Crystal record: CdSn4Te5 (I4/mmm)

The starting structure is that of PbSn4Te5 (I4/mmm), with Pb replaced by Cd.

Method
We optimised the atoms and lattice with plane-wave r2SCAN in VASP, keeping the symmetry. For comparison we relaxed it with PBEsol (VASP) and the machine-learned potential PET-MAD-S 1.6.

Computing times, on virtual CPUs of a shared AMD EPYC server
Method | k-points | One run
r2SCAN (VASP) | 7×7×7 | 3.2 min on 6 CPUs
PBEsol (VASP) | 7×7×7 | 3.5 min on 2 CPUs
TPSS (VASP) | 7×7×7 | 17 min on 2 CPUs
v2-sregTM (VASP) | 7×7×7 | 3.7 min on 4 CPUs
HSE06 (VASP) | 4×4×4 | 33 min on 16 CPUs
PET-MAD-S 1.6 | n/a | under 1 s on 1 CPU
One run is the wall time to compute the 10-atom cell from scratch, at fixed geometry with those k-points, plus any analysis of its bands, orbitals and charges, which differs between methods.

The density of states is a broadened average over interpolated bands, and can be 20% or more from the value at the Fermi level itself.

Structure
The crystal is tetragonal (I4/mmm). Its primitive cell in JSON:
{"lattice_angstrom": [[0.0, -4.4722, 0.0], [-4.4722, 0.0, 0.0], [2.2361, -2.2361, -15.7194]], "species": ["Cd", "Sn", "Sn", "Sn", "Sn", "Te", "Te", "Te", "Te", "Te"], "fractional": [[0.0, 0.0, 0.0], [0.4018, 0.5982, 0.1964], [0.8004, 0.1996, 0.3992], [0.1996, 0.8004, 0.6008], [0.5982, 0.4018, 0.8036], [0.0972, 0.9028, 0.8056], [0.5, 0.5, 0.0], [0.9028, 0.0972, 0.1944], [0.3006, 0.6994, 0.3988], [0.6994, 0.3006, 0.6012]]}

Stability
At 0 K, PET-MAD-S 1.6 finds it unstable, with imaginary vibration at the zone centre (down to 28i cm⁻¹).

Properties
Formation energy (eV/atom): r2SCAN gives −0.287, PBEsol gives −0.281, PET-MAD-S 1.6 gives −0.307
Volume per atom (Å³): r2SCAN gives 31.44, PBEsol gives 30.24, PET-MAD-S 1.6 gives 31.64
Bulk modulus (GPa): PET-MAD-S 1.6 gives 39
Density of states at E_F (states/eV per atom): r2SCAN gives 0.10, PBEsol gives 0.15

It has no band gap in r2SCAN.